Relaxed structures: TaMoVCrC2

A uniaxial stress strained TaMoVCrC2 along [110]. Positive strain is tensile. Indices refer to the conventional cell of the ordered crystal (P4mm). The atoms and the rest of the lattice relaxed, so that the only stress is the imposed one.

TaMoVCrC2 (P4mm), relaxed in MS-PBEl (VASP):
{"group": "P4mm", "cell": {"a": 3.099, "c": 7.152}, "sites": [["C", "1a", 0, 0, 0.1485], ["C", "1b", 0.5, 0.5, 0.8495], ["Cr", "1b", 0.5, 0.5, 0.5772], ["Mo", "1b", 0.5, 0.5, 0.1516], ["Ta", "1a", 0, 0, 0.8479], ["V", "1a", 0, 0, 0.4253]]}

TaMoVCrC2 (P4mm), -2% uniaxial strain along [110], relaxed in r2SCAN (our DFT code):
{"group": "Cmm2", "cell": {"a": 4.299, "b": 4.398, "c": 7.172}, "sites": [["C", "2a", 0, 0, 0.8513], ["C", "2b", 0, 0.5, 0.151], ["Cr", "2b", 0, 0.5, 0.423], ["Mo", "2b", 0, 0.5, 0.8469], ["Ta", "2a", 0, 0, 0.1528], ["V", "2a", 0, 0, 0.5751]]}

TaMoVCrC2 (P4mm), -2% uniaxial strain along [110], relaxed in PBEsol (our DFT code):
{"group": "Cmm2", "cell": {"a": 4.271, "b": 4.369, "c": 7.14}, "sites": [["C", "2a", 0, 0, 0.8507], ["C", "2b", 0, 0.5, 0.1511], ["Cr", "2b", 0, 0.5, 0.4231], ["Mo", "2b", 0, 0.5, 0.848], ["Ta", "2a", 0, 0, 0.1526], ["V", "2a", 0, 0, 0.5746]]}

TaMoVCrC2 (P4mm), -2% uniaxial strain along [110], relaxed in MS-PBEl (VASP):
{"group": "Cmm2", "cell": {"a": 4.295, "b": 4.394, "c": 7.187}, "sites": [["C", "2a", 0, 0, 0.8517], ["C", "2b", 0, 0.5, 0.1504], ["Cr", "2b", 0, 0.5, 0.4227], ["Mo", "2b", 0, 0.5, 0.8484], ["Ta", "2a", 0, 0, 0.1522], ["V", "2a", 0, 0, 0.5747]]}

TaMoVCrC2 (P4mm), -2% uniaxial strain along [110], relaxed in HSE06 (our DFT code):
{"group": "Cmm2", "cell": {"a": 4.275, "b": 4.373, "c": 7.137}, "sites": [["C", "2a", 0, 0, 0.8498], ["C", "2b", 0, 0.5, 0.1524], ["Cr", "2b", 0, 0.5, 0.4239], ["Mo", "2b", 0, 0.5, 0.8478], ["Ta", "2a", 0, 0, 0.1513], ["V", "2a", 0, 0, 0.5748]]}

TaMoVCrC2 (P4mm), -1% uniaxial strain along [110], relaxed in r2SCAN (our DFT code):
{"group": "Cmm2", "cell": {"a": 4.343, "b": 4.392, "c": 7.153}, "sites": [["C", "2a", 0, 0, 0.8511], ["C", "2b", 0, 0.5, 0.1511], ["Cr", "2b", 0, 0.5, 0.423], ["Mo", "2b", 0, 0.5, 0.8472], ["Ta", "2a", 0, 0, 0.1526], ["V", "2a", 0, 0, 0.575]]}

TaMoVCrC2 (P4mm), -1% uniaxial strain along [110], relaxed in PBEsol (our DFT code):
{"group": "Cmm2", "cell": {"a": 4.315, "b": 4.364, "c": 7.122}, "sites": [["C", "2a", 0, 0, 0.8505], ["C", "2b", 0, 0.5, 0.1512], ["Cr", "2b", 0, 0.5, 0.4232], ["Mo", "2b", 0, 0.5, 0.8481], ["Ta", "2a", 0, 0, 0.1525], ["V", "2a", 0, 0, 0.5744]]}

TaMoVCrC2 (P4mm), -1% uniaxial strain along [110], relaxed in MS-PBEl (VASP):
{"group": "Cmm2", "cell": {"a": 4.339, "b": 4.389, "c": 7.169}, "sites": [["C", "2a", 0, 0, 0.8516], ["C", "2b", 0, 0.5, 0.1505], ["Cr", "2b", 0, 0.5, 0.4227], ["Mo", "2b", 0, 0.5, 0.8485], ["Ta", "2a", 0, 0, 0.152], ["V", "2a", 0, 0, 0.5747]]}

TaMoVCrC2 (P4mm), -1% uniaxial strain along [110], relaxed in HSE06 (our DFT code):
{"group": "Cmm2", "cell": {"a": 4.318, "b": 4.367, "c": 7.119}, "sites": [["C", "2a", 0, 0, 0.8497], ["C", "2b", 0, 0.5, 0.1526], ["Cr", "2b", 0, 0.5, 0.424], ["Mo", "2b", 0, 0.5, 0.8478], ["Ta", "2a", 0, 0, 0.1512], ["V", "2a", 0, 0, 0.5746]]}

TaMoVCrC2 (P4mm), +1% uniaxial strain along [110], relaxed in r2SCAN (our DFT code):
{"group": "Cmm2", "cell": {"a": 4.381, "b": 4.43, "c": 7.119}, "sites": [["C", "2a", 0, 0, 0.149], ["C", "2b", 0, 0.5, 0.8487], ["Cr", "2b", 0, 0.5, 0.5769], ["Mo", "2b", 0, 0.5, 0.1527], ["Ta", "2a", 0, 0, 0.8474], ["V", "2a", 0, 0, 0.4252]]}

TaMoVCrC2 (P4mm), +1% uniaxial strain along [110], relaxed in PBEsol (our DFT code):
{"group": "Cmm2", "cell": {"a": 4.353, "b": 4.402, "c": 7.089}, "sites": [["C", "2a", 0, 0, 0.1496], ["C", "2b", 0, 0.5, 0.8486], ["Cr", "2b", 0, 0.5, 0.5766], ["Mo", "2b", 0, 0.5, 0.1519], ["Ta", "2a", 0, 0, 0.8474], ["V", "2a", 0, 0, 0.426]]}

TaMoVCrC2 (P4mm), +1% uniaxial strain along [110], relaxed in MS-PBEl (VASP):
{"group": "Cmm2", "cell": {"a": 4.378, "b": 4.427, "c": 7.136}, "sites": [["C", "2a", 0, 0, 0.1484], ["C", "2b", 0, 0.5, 0.8494], ["Cr", "2b", 0, 0.5, 0.5771], ["Mo", "2b", 0, 0.5, 0.1517], ["Ta", "2a", 0, 0, 0.8479], ["V", "2a", 0, 0, 0.4254]]}

TaMoVCrC2 (P4mm), +1% uniaxial strain along [110], relaxed in HSE06 (our DFT code):
{"group": "Cmm2", "cell": {"a": 4.358, "b": 4.406, "c": 7.085}, "sites": [["C", "2a", 0, 0, 0.1504], ["C", "2b", 0, 0.5, 0.8472], ["Cr", "2b", 0, 0.5, 0.5761], ["Mo", "2b", 0, 0.5, 0.1521], ["Ta", "2a", 0, 0, 0.8488], ["V", "2a", 0, 0, 0.4255]]}

TaMoVCrC2 (P4mm), +2% uniaxial strain along [110], relaxed in r2SCAN (our DFT code):
{"group": "Cmm2", "cell": {"a": 4.376, "b": 4.474, "c": 7.104}, "sites": [["C", "2a", 0, 0, 0.149], ["C", "2b", 0, 0.5, 0.8487], ["Cr", "2b", 0, 0.5, 0.5769], ["Mo", "2b", 0, 0.5, 0.1528], ["Ta", "2a", 0, 0, 0.8473], ["V", "2a", 0, 0, 0.4253]]}

TaMoVCrC2 (P4mm), +2% uniaxial strain along [110], relaxed in PBEsol (our DFT code):
{"group": "Cmm2", "cell": {"a": 4.348, "b": 4.445, "c": 7.074}, "sites": [["C", "2a", 0, 0, 0.1496], ["C", "2b", 0, 0.5, 0.8486], ["Cr", "2b", 0, 0.5, 0.5765], ["Mo", "2b", 0, 0.5, 0.152], ["Ta", "2a", 0, 0, 0.8472], ["V", "2a", 0, 0, 0.4261]]}

TaMoVCrC2 (P4mm), +2% uniaxial strain along [110], relaxed in MS-PBEl (VASP):
{"group": "Cmm2", "cell": {"a": 4.373, "b": 4.471, "c": 7.121}, "sites": [["C", "2a", 0, 0, 0.1484], ["C", "2b", 0, 0.5, 0.8494], ["Cr", "2b", 0, 0.5, 0.5771], ["Mo", "2b", 0, 0.5, 0.1519], ["Ta", "2a", 0, 0, 0.8478], ["V", "2a", 0, 0, 0.4254]]}

TaMoVCrC2 (P4mm), +2% uniaxial strain along [110], relaxed in HSE06 (our DFT code):
{"group": "Cmm2", "cell": {"a": 4.353, "b": 4.449, "c": 7.069}, "sites": [["C", "2a", 0, 0, 0.1504], ["C", "2b", 0, 0.5, 0.8471], ["Cr", "2b", 0, 0.5, 0.5762], ["Mo", "2b", 0, 0.5, 0.152], ["Ta", "2a", 0, 0, 0.8487], ["V", "2a", 0, 0, 0.4255]]}

TaMoVCrC2 (P4mm), +2% uniaxial strain along [110], other dimensions held, relaxed in r2SCAN (our DFT code):
{"group": "Cmm2", "cell": {"a": 4.387, "b": 4.474, "c": 7.135}, "sites": [["C", "2a", 0, 0, 0.149], ["C", "2b", 0, 0.5, 0.8486], ["Cr", "2b", 0, 0.5, 0.5772], ["Mo", "2b", 0, 0.5, 0.1521], ["Ta", "2a", 0, 0, 0.848], ["V", "2a", 0, 0, 0.4251]]}

TaMoVCrC2 (P4mm), +2% uniaxial strain along [110], other dimensions held, relaxed in PBEsol (our DFT code):
{"group": "Cmm2", "cell": {"a": 4.358, "b": 4.445, "c": 7.105}, "sites": [["C", "2a", 0, 0, 0.1496], ["C", "2b", 0, 0.5, 0.8485], ["Cr", "2b", 0, 0.5, 0.5768], ["Mo", "2b", 0, 0.5, 0.1514], ["Ta", "2a", 0, 0, 0.8478], ["V", "2a", 0, 0, 0.4259]]}

TaMoVCrC2 (P4mm), +2% uniaxial strain along [110], other dimensions held, relaxed in MS-PBEl (VASP):
{"group": "Cmm2", "cell": {"a": 4.383, "b": 4.471, "c": 7.152}, "sites": [["C", "2a", 0, 0, 0.1485], ["C", "2b", 0, 0.5, 0.8493], ["Cr", "2b", 0, 0.5, 0.5774], ["Mo", "2b", 0, 0.5, 0.1512], ["Ta", "2a", 0, 0, 0.8485], ["V", "2a", 0, 0, 0.4253]]}

TaMoVCrC2 (P4mm), +2% uniaxial strain along [110], other dimensions held, relaxed in HSE06 (our DFT code):
{"group": "Cmm2", "cell": {"a": 4.362, "b": 4.449, "c": 7.102}, "sites": [["C", "2a", 0, 0, 0.1504], ["C", "2b", 0, 0.5, 0.847], ["Cr", "2b", 0, 0.5, 0.5765], ["Mo", "2b", 0, 0.5, 0.1514], ["Ta", "2a", 0, 0, 0.8494], ["V", "2a", 0, 0, 0.4253]]}
